Relaxed structures: ZrTiSi4

One point defect at a time was put into ZrTiSi4: Si vacancy (next to 9 Si, 3 Ti and 2 Zr); Ti-on-Zr antisite. The perfect cell has 36 atoms. Its lattice was held, and the atoms relaxed.

A neutral Si vacancy (next to 9 Si, 3 Ti and 2 Zr) in ZrTiSi4 (F222), 36-atom cell, relaxed in PBEsol (Quantum ESPRESSO):
35
Lattice="0 8.4183 0 7.3837 0 4.363 7.3837 0 -4.363" pbc="T T T"
Si 7.391 7.114 -4.352
Zr 7.434 4.186 -4.281
Ti 6.064 2.142 -2.182
Si 8.614 2.147 -2.181
Si 6.159 5.027 -2.173
Ti 3.695 6.352 -2.182
Ti 8.614 6.351 -2.181
Si 6.159 7.676 -2.19
Si 11.07 7.676 -2.173
Si 3.664 0.794 -2.146
Zr 7.435 0.099 -0.083
Zr 9.794 4.186 -0.082
Zr 12.306 0.046 0
Si 4.922 1.371 0
Si 9.886 1.37 0.034
Si 2.502 2.915 -0.033
Si 7.343 2.915 0.033
Si 12.306 2.913 0
Zr 4.922 4.239 0
Si 2.453 5.59 0.011
Si 7.392 5.59 -0.011
Si 12.306 5.583 0
Si 4.922 7.12 0
Si 9.837 7.114 -0.011
Zr 2.41 0.099 0.083
Si 6.181 0.794 2.146
Si 11.048 3.491 2.146
Ti 3.781 2.142 2.182
Ti 8.614 2.143 2.181
Si 6.181 3.491 2.217
Si 3.686 5.027 2.173
Si 8.614 5.023 2.181
Ti 6.15 6.352 2.182
Si 8.614 7.68 2.181
Si 7.342 1.37 4.329

A neutral Ti-on-Zr antisite in ZrTiSi4 (F222), 36-atom cell, relaxed in PBEsol (Quantum ESPRESSO):
{"group": "C222", "cell": {"a": 8.726, "b": 14.767, "c": 8.418}, "sites": [["Si", "4i", 0, 0, 0.1686], ["Si", "4j", 0, 0.5, 0.3388], ["Si", "4k", 0.25, 0.25, 0.5942], ["Si", "4k", 0.25, 0.25, 0.9089], ["Si", "8l", 0, 0.1639, 0.3414], ["Si", "8l", 0.001, 0.3329, 0.1608], ["Si", "8l", 0.2446, 0.0811, 0.4124], ["Si", "8l", 0.2498, 0.417, 0.0942], ["Ti", "2d", 0, 0, 0.5], ["Ti", "4k", 0.25, 0.25, 0.2524], ["Ti", "8l", 0.2497, 0.4166, 0.7503], ["Zr", "2b", 0, 0.5, 0], ["Zr", "4g", 0, 0.1659, 0], ["Zr", "4h", 0, 0.3334, 0.5]]}
